Relaxed structures: H6AsNO4

In H6AsNO4, one N atom in 4 was replaced by C, P or S. All runs used one cell of 48 atoms, in which the atoms and the lattice relaxed.

H6AsNO4 (I-42d), relaxed in r2SCAN:
{"group": "I-42d", "cell": {"a": 7.583, "c": 7.799}, "sites": [["As", "4b", 0, 0, 0.5], ["H", "8d", 0.1548, 0.75, 0.625], ["H", "16e", 0.0195, 0.1104, 0.9255], ["N", "4a", 0, 0, 0], ["O", "16e", 0.0916, 0.1604, 0.3782]]}

H6AsNO4 (I-42d), relaxed in PBEsol:
{"group": "I-42d", "cell": {"a": 7.49, "c": 8.153}, "sites": [["As", "4b", 0, 0, 0.5], ["H", "8d", 0.1589, 0.75, 0.625], ["H", "16e", 0.0198, 0.114, 0.9279], ["N", "4a", 0, 0, 0], ["O", "16e", 0.0892, 0.1663, 0.3837]]}

H6AsNO4 (I-42d), relaxed in r2SCAN+D3(BJ)-ATM:
{"group": "I-42d", "cell": {"a": 7.572, "c": 7.683}, "sites": [["As", "4b", 0, 0, 0.5], ["H", "8d", 0.1557, 0.75, 0.625], ["H", "16e", 0.0191, 0.1106, 0.9246], ["N", "4a", 0, 0, 0], ["O", "16e", 0.0913, 0.1607, 0.3765]]}

C substituting for N in H6AsNO4 (I-42d), 1 in 4, spin-polarized, relaxed in r2SCAN (doubtful: the cell's symmetry or starting geometry may have kept it from a lower structure):
{"group": "P-4", "cell": {"a": 7.654, "c": 8.308}, "sites": [["As", "1b", 0, 0, 0.5], ["As", "1c", 0.5, 0.5, 0], ["As", "2g", 0, 0.5, 0.7109], ["C", "1a", 0, 0, 0], ["H", "4h", 0.0154, 0.3914, 0.3108], ["H", "4h", 0.0298, 0.1116, 0.0758], ["H", "4h", 0.1109, 0.5162, 0.1705], ["H", "4h", 0.1581, 0.7689, 0.6085], ["H", "4h", 0.2135, 0.3487, 0.8471], ["H", "4h", 0.3903, 0.5216, 0.5691], ["N", "1d", 0.5, 0.5, 0.5], ["N", "2g", 0, 0.5, 0.2395], ["O", "4h", 0.0839, 0.3386, 0.831], ["O", "4h", 0.089, 0.1662, 0.3935], ["O", "4h", 0.161, 0.5919, 0.6047], ["O", "4h", 0.3414, 0.5785, 0.1217]]}

C substituting for N in H6AsNO4 (I-42d), 1 in 4, spin-polarized, relaxed in PBEsol (doubtful: the cell's symmetry or starting geometry may have kept it from a lower structure):
{"group": "P-4", "cell": {"a": 7.482, "c": 8.914}, "sites": [["As", "1b", 0, 0, 0.5], ["As", "1c", 0.5, 0.5, 0], ["As", "2g", 0, 0.5, 0.7146], ["C", "1a", 0, 0, 0], ["H", "4h", 0.0171, 0.3864, 0.3124], ["H", "4h", 0.035, 0.1138, 0.0716], ["H", "4h", 0.1145, 0.5179, 0.1794], ["H", "4h", 0.1633, 0.7636, 0.6092], ["H", "4h", 0.2174, 0.3452, 0.8483], ["H", "4h", 0.3853, 0.5216, 0.5651], ["N", "1d", 0.5, 0.5, 0.5], ["N", "2g", 0, 0.5, 0.2454], ["O", "4h", 0.0838, 0.3301, 0.8228], ["O", "4h", 0.0851, 0.1734, 0.3988], ["O", "4h", 0.1679, 0.5913, 0.6142], ["O", "4h", 0.3363, 0.5827, 0.1128]]}

C substituting for N in H6AsNO4 (I-42d), 1 in 4, spin-polarized, relaxed in r2SCAN+D3(BJ)-ATM (doubtful: the cell's symmetry or starting geometry may have kept it from a lower structure):
{"group": "P-4", "cell": {"a": 7.653, "c": 8.096}, "sites": [["As", "1b", 0, 0, 0.5], ["As", "1c", 0.5, 0.5, 0], ["As", "2g", 0, 0.5, 0.7132], ["C", "1a", 0, 0, 0], ["H", "4h", 0.0151, 0.3914, 0.3112], ["H", "4h", 0.0286, 0.1119, 0.0777], ["H", "4h", 0.111, 0.516, 0.1675], ["H", "4h", 0.1588, 0.7689, 0.6095], ["H", "4h", 0.2141, 0.347, 0.8494], ["H", "4h", 0.3903, 0.5214, 0.5708], ["N", "1d", 0.5, 0.5, 0.5], ["N", "2g", 0, 0.5, 0.2382], ["O", "4h", 0.0837, 0.3392, 0.8372], ["O", "4h", 0.0893, 0.1668, 0.3917], ["O", "4h", 0.1611, 0.5914, 0.604], ["O", "4h", 0.3411, 0.5782, 0.1245]]}

P substituting for N in H6AsNO4 (I-42d), 1 in 4, relaxed in r2SCAN:
{"group": "P-4", "cell": {"a": 7.77, "c": 7.904}, "sites": [["As", "1b", 0, 0, 0.5], ["As", "1c", 0.5, 0.5, 0], ["As", "2g", 0, 0.5, 0.719], ["H", "4h", 0.0171, 0.3931, 0.315], ["H", "4h", 0.0398, 0.1444, 0.8999], ["H", "4h", 0.1084, 0.518, 0.1669], ["H", "4h", 0.1497, 0.7572, 0.6105], ["H", "4h", 0.2575, 0.3606, 0.8564], ["H", "4h", 0.3929, 0.5241, 0.5727], ["N", "1d", 0.5, 0.5, 0.5], ["N", "2g", 0, 0.5, 0.2399], ["O", "4h", 0.0913, 0.1569, 0.3809], ["O", "4h", 0.1044, 0.3573, 0.8431], ["O", "4h", 0.1507, 0.5997, 0.5994], ["O", "4h", 0.3445, 0.5891, 0.1223], ["P", "1a", 0, 0, 0]]}

P substituting for N in H6AsNO4 (I-42d), 1 in 4, relaxed in PBEsol (doubtful: it relaxed to a cell whose proportions differ from the given one's by over 8%):
{"group": "P-4", "cell": {"a": 7.613, "c": 8.411}, "sites": [["As", "1b", 0, 0, 0.5], ["As", "1c", 0.5, 0.5, 0], ["As", "2g", 0, 0.5, 0.7153], ["H", "4h", 0.0182, 0.3883, 0.3205], ["H", "4h", 0.0286, 0.1533, 0.9034], ["H", "4h", 0.1123, 0.5191, 0.18], ["H", "4h", 0.157, 0.7566, 0.6087], ["H", "4h", 0.2592, 0.3549, 0.8552], ["H", "4h", 0.3877, 0.5244, 0.5684], ["N", "1d", 0.5, 0.5, 0.5], ["N", "2g", 0, 0.5, 0.2497], ["O", "4h", 0.0868, 0.1652, 0.3878], ["O", "4h", 0.102, 0.3471, 0.8294], ["O", "4h", 0.1594, 0.5965, 0.6031], ["O", "4h", 0.3373, 0.5877, 0.1146], ["P", "1a", 0, 0, 0]]}

P substituting for N in H6AsNO4 (I-42d), 1 in 4, relaxed in r2SCAN+D3(BJ)-ATM:
{"group": "P-4", "cell": {"a": 7.762, "c": 7.769}, "sites": [["As", "1b", 0, 0, 0.5], ["As", "1c", 0.5, 0.5, 0], ["As", "2g", 0, 0.5, 0.7188], ["H", "4h", 0.0166, 0.3932, 0.3134], ["H", "4h", 0.0447, 0.143, 0.8987], ["H", "4h", 0.1087, 0.5176, 0.1631], ["H", "4h", 0.1506, 0.758, 0.6107], ["H", "4h", 0.257, 0.3599, 0.856], ["H", "4h", 0.3929, 0.5241, 0.5739], ["N", "1d", 0.5, 0.5, 0.5], ["N", "2g", 0, 0.5, 0.237], ["O", "4h", 0.0912, 0.1573, 0.3792], ["O", "4h", 0.1044, 0.3578, 0.8457], ["O", "4h", 0.1509, 0.5997, 0.5975], ["O", "4h", 0.3441, 0.5883, 0.1244], ["P", "1a", 0, 0, 0]]}

S substituting for N in H6AsNO4 (I-42d), 1 in 4, spin-polarized, relaxed in r2SCAN (doubtful: the cell's symmetry or starting geometry may have kept it from a lower structure):
{"group": "P-4", "cell": {"a": 7.652, "c": 8.173}, "sites": [["As", "1b", 0, 0, 0.5], ["As", "1c", 0.5, 0.5, 0], ["As", "2g", 0, 0.5, 0.7506], ["H", "4h", 0.0189, 0.3913, 0.339], ["H", "4h", 0.0304, 0.2081, 0.9056], ["H", "4h", 0.1097, 0.5188, 0.196], ["H", "4h", 0.1534, 0.7612, 0.6212], ["H", "4h", 0.2924, 0.321, 0.8747], ["H", "4h", 0.3901, 0.518, 0.5713], ["N", "1d", 0.5, 0.5, 0.5], ["N", "2g", 0, 0.5, 0.268], ["O", "4h", 0.0862, 0.3388, 0.8721], ["O", "4h", 0.0971, 0.1638, 0.3948], ["O", "4h", 0.1633, 0.5854, 0.6392], ["O", "4h", 0.3123, 0.5769, 0.1216], ["S", "1a", 0, 0, 0]]}

S substituting for N in H6AsNO4 (I-42d), 1 in 4, spin-polarized, relaxed in PBEsol (doubtful: the cell's symmetry or starting geometry may have kept it from a lower structure):
{"group": "P-4", "cell": {"a": 7.505, "c": 8.673}, "sites": [["As", "1b", 0, 0, 0.5], ["As", "1c", 0.5, 0.5, 0], ["As", "2g", 0, 0.5, 0.7461], ["H", "4h", 0.0202, 0.3866, 0.3368], ["H", "4h", 0.0272, 0.198, 0.902], ["H", "4h", 0.1133, 0.5197, 0.1998], ["H", "4h", 0.1578, 0.7531, 0.6205], ["H", "4h", 0.2896, 0.3173, 0.8762], ["H", "4h", 0.3859, 0.5182, 0.5681], ["N", "1d", 0.5, 0.5, 0.5], ["N", "2g", 0, 0.5, 0.2696], ["O", "4h", 0.0876, 0.3306, 0.856], ["O", "4h", 0.0951, 0.1671, 0.396], ["O", "4h", 0.1694, 0.5842, 0.6393], ["O", "4h", 0.3026, 0.5755, 0.1091], ["S", "1a", 0, 0, 0]]}

S substituting for N in H6AsNO4 (I-42d), 1 in 4, spin-polarized, relaxed in r2SCAN+D3(BJ)-ATM (doubtful: the cell's symmetry or starting geometry may have kept it from a lower structure):
{"group": "P-4", "cell": {"a": 7.662, "c": 7.983}, "sites": [["As", "1b", 0, 0, 0.5], ["As", "1c", 0.5, 0.5, 0], ["As", "2g", 0, 0.5, 0.7515], ["H", "4h", 0.0187, 0.3915, 0.3402], ["H", "4h", 0.0309, 0.2076, 0.9074], ["H", "4h", 0.1097, 0.5187, 0.1943], ["H", "4h", 0.1542, 0.762, 0.6213], ["H", "4h", 0.2916, 0.3218, 0.8731], ["H", "4h", 0.3903, 0.5178, 0.5729], ["N", "1d", 0.5, 0.5, 0.5], ["N", "2g", 0, 0.5, 0.2675], ["O", "4h", 0.0859, 0.3397, 0.8768], ["O", "4h", 0.0969, 0.1645, 0.3937], ["O", "4h", 0.163, 0.5854, 0.6378], ["O", "4h", 0.3145, 0.5777, 0.1264], ["S", "1a", 0, 0, 0]]}
